Relaxed structures: In3NPAs

Films of In3NPAs with (010) faces were cut to different thicknesses. Each has the bulk's composition, and bare surfaces. Indices refer to the conventional cell of the ordered crystal (Cm). The in-plane lattice was held at the bulk's, and all atoms relaxed.

The (010) surface of In3NPAs (Cm), 4.0 Å film, relaxed in r2SCAN (VASP):
12
Lattice="12.1039 0.0018 0 -0.0023 5.6165 0 0 0 15.0204" pbc="T T F"
As 2.198 2.598 5.884
P 9.899 2.601 6.072
In 12.078 1.537 6.768
N 6.058 2.555 7.219
In 4.178 1.662 7.326
In 7.948 1.689 7.395
In 1.894 4.497 7.625
In 10.229 4.471 7.695
N 0.005 5.363 7.802
In 6.024 4.345 8.252
P 3.846 5.409 8.949
As 8.249 5.407 9.136

The (010) surface of In3NPAs (Cm), 4.0 Å film, relaxed in PBE (VASP):
12
Lattice="12.2229 0 0 -0.0032 5.6813 0 0 0 15.0204" pbc="T T F"
As 2.212 2.627 5.862
P 10 2.633 6.067
In 12.192 1.547 6.782
N 6.12 2.59 7.181
In 4.225 1.677 7.314
In 8.023 1.708 7.399
In 1.91 4.549 7.621
In 10.335 4.518 7.707
N 0.006 5.431 7.839
In 6.079 4.387 8.238
P 3.887 5.473 8.953
As 8.322 5.468 9.158

The (010) surface of In3NPAs (Cm), 6.1 Å film, relaxed in r2SCAN (VASP):
18
Lattice="12.1039 0.0018 0 -0.0023 5.6165 0 0 0 17.0407" pbc="T T F"
As 1.936 2.821 6.118
P 10.175 2.802 6.225
N 6.042 2.712 6.712
In 4.211 1.734 6.772
In 7.919 1.831 6.762
In 12.075 1.257 6.887
In 6.007 3.942 8.52
In 1.802 4.104 8.52
In 10.342 4.056 8.52
N -0.002 5.414 8.52
P 3.983 5.473 8.52
As 8.118 5.474 8.52
In 12.075 1.257 10.154
In 4.211 1.734 10.269
In 7.919 1.831 10.279
N 6.042 2.712 10.329
P 10.175 2.802 10.815
As 1.936 2.821 10.922

The (010) surface of In3NPAs (Cm), 6.1 Å film, relaxed in PBE (VASP):
18
Lattice="12.2229 0 0 -0.0032 5.6813 0 0 0 17.0407" pbc="T T F"
As 1.957 2.854 6.089
P 10.271 2.834 6.2
In 7.992 1.853 6.747
N 6.1 2.757 6.672
In 4.26 1.749 6.757
In 12.189 1.274 6.877
In 6.063 3.976 8.52
In 1.822 4.147 8.52
In 10.445 4.09 8.52
P 4.026 5.531 8.52
As 8.195 5.532 8.52
N 12.218 5.472 8.52
In 12.189 1.274 10.164
In 4.26 1.749 10.284
In 7.992 1.853 10.294
N 6.1 2.757 10.369
P 10.271 2.834 10.841
As 1.957 2.854 10.952

The (010) surface of In3NPAs (Cm), 8.1 Å film, relaxed in r2SCAN (VASP):
24
Lattice="12.1039 0.0018 0 -0.0023 5.6165 0 0 0 19.0611" pbc="T T F"
As 1.982 2.823 6.043
P 10.128 2.824 6.178
In 4.201 1.746 6.901
In 7.931 1.836 6.896
N 6.045 2.698 6.873
In 12.074 1.402 6.969
In 1.815 4.259 8.307
In 10.325 4.191 8.357
N 12.097 5.493 8.483
In 6.009 3.873 8.643
P 4.043 5.492 8.592
As 8.06 5.498 8.602
In 12.062 1.065 10.418
As 2.009 2.689 10.459
P 10.096 2.685 10.469
N 6.046 2.683 10.578
In 4.274 1.382 10.704
In 7.868 1.452 10.754
In 6.021 4.209 12.092
In 1.878 4.644 12.165
In 10.251 4.556 12.16
N 12.095 5.508 12.188
P 4.078 0.015 12.883
As 8.035 0.016 13.019

The (010) surface of In3NPAs (Cm), 8.1 Å film, relaxed in PBE (VASP):
24
Lattice="12.2229 0 0 -0.0032 5.6813 0 0 0 19.0611" pbc="T T F"
As 2.005 2.852 5.999
P 10.224 2.853 6.144
N 6.104 2.746 6.828
In 4.25 1.762 6.881
In 8.004 1.856 6.876
In 12.189 1.421 6.951
In 10.427 4.232 8.342
In 1.833 4.309 8.285
N 12.213 5.551 8.469
In 6.065 3.913 8.633
P 4.082 5.553 8.585
As 8.139 5.56 8.601
In 12.178 1.073 10.428
As 2.029 2.719 10.46
P 10.195 2.713 10.476
N 6.104 2.71 10.592
In 4.317 1.392 10.719
In 7.946 1.469 10.776
In 6.076 4.261 12.11
In 10.36 4.602 12.18
In 1.891 4.697 12.185
N 12.214 5.586 12.233
P 4.114 0.013 12.917
As 8.118 0.011 13.062
